Relaxed structures: AlB3P2As2

One point defect at a time was put into AlB3P2As2: As vacancy (3-fold site); As vacancy (4-fold site). The perfect cell has 32 atoms. Its lattice was held, and the atoms relaxed.

A neutral As vacancy (3-fold site) in AlB3P2As2 (P3m1), 32-atom cell, relaxed in r2SCAN (VASP):
{"group": "P3m1", "cell": {"a": 6.807, "c": 11.658}, "sites": [["Al", "1c", "2/3", "1/3", 0.6968], ["Al", "3d", 0.1767, 0.3534, 0.7538], ["As", "1a", 0, 0, 0.8413], ["As", "3d", 0.1614, 0.3227, 0.5459], ["As", "3d", 0.5186, 0.0371, 0.85], ["B", "1a", 0, 0, 0.0202], ["B", "1a", 0, 0, 0.4721], ["B", "1c", "2/3", "1/3", 0.2664], ["B", "3d", 0.1436, 0.5718, 0.4572], ["B", "3d", 0.1657, 0.3314, 0.2446], ["B", "3d", 0.501, 0.002, 0.0279], ["P", "1a", 0, 0, 0.303], ["P", "1c", "2/3", "1/3", 0.0894], ["P", "3d", 0.0128, 0.5064, 0.3048], ["P", "3d", 0.1659, 0.3317, 0.0754]]}

A neutral As vacancy (3-fold site) in AlB3P2As2 (P3m1), 32-atom cell, relaxed in PBEsol (VASP):
{"group": "P3m1", "cell": {"a": 6.755, "c": 11.68}, "sites": [["Al", "1c", "2/3", "1/3", 0.6784], ["Al", "3d", 0.1857, 0.3713, 0.7542], ["As", "1a", 0, 0, 0.837], ["As", "3d", 0.1601, 0.3201, 0.5468], ["As", "3d", 0.5281, 0.0561, 0.8543], ["B", "1a", 0, 0, 0.0179], ["B", "1a", 0, 0, 0.4702], ["B", "1c", "2/3", "1/3", 0.2685], ["B", "3d", 0.1463, 0.5731, 0.4566], ["B", "3d", 0.1653, 0.3306, 0.2445], ["B", "3d", 0.502, 0.0039, 0.031], ["P", "1a", 0, 0, 0.3021], ["P", "1c", "2/3", "1/3", 0.0933], ["P", "3d", 0.0125, 0.5063, 0.3045], ["P", "3d", 0.1652, 0.3305, 0.0752]]}

A neutral As vacancy (4-fold site) in AlB3P2As2 (P3m1), 32-atom cell, relaxed in r2SCAN (VASP):
{"group": "P3m1", "cell": {"a": 6.807, "c": 11.658}, "sites": [["Al", "1c", "2/3", "1/3", 0.7443], ["Al", "3d", 0.1369, 0.2738, 0.7497], ["As", "1c", "2/3", "1/3", 0.5337], ["As", "3d", 0.009, 0.5045, 0.8427], ["As", "3d", 0.1659, 0.3317, 0.5359], ["B", "1a", 0, 0, 0.0321], ["B", "1a", 0, 0, 0.4709], ["B", "1c", "2/3", "1/3", 0.2474], ["B", "3d", 0.0007, 0.5003, 0.474], ["B", "3d", 0.1669, 0.3338, 0.2471], ["B", "3d", 0.5008, 0.0015, 0.022], ["P", "1a", 0, 0, 0.3018], ["P", "1c", "2/3", "1/3", 0.0756], ["P", "3d", 0.0005, 0.5002, 0.303], ["P", "3d", 0.1652, 0.3303, 0.074]]}

A neutral As vacancy (4-fold site) in AlB3P2As2 (P3m1), 32-atom cell, relaxed in PBEsol (VASP):
{"group": "P3m1", "cell": {"a": 6.755, "c": 11.68}, "sites": [["Al", "1c", "2/3", "1/3", 0.7406], ["Al", "3d", 0.1331, 0.2662, 0.7491], ["As", "1c", "2/3", "1/3", 0.5307], ["As", "3d", 0.0123, 0.5062, 0.8465], ["As", "3d", 0.1662, 0.3323, 0.5352], ["B", "1a", 0, 0, 0.0265], ["B", "1a", 0, 0, 0.4702], ["B", "1c", "2/3", "1/3", 0.2478], ["B", "3d", 0.0017, 0.5008, 0.4725], ["B", "3d", 0.1668, 0.3336, 0.247], ["B", "3d", 0.5001, 0.0001, 0.0248], ["P", "1a", 0, 0, 0.3013], ["P", "1c", "2/3", "1/3", 0.0768], ["P", "3d", 0.001, 0.5005, 0.3023], ["P", "3d", 0.1642, 0.3284, 0.0748]]}
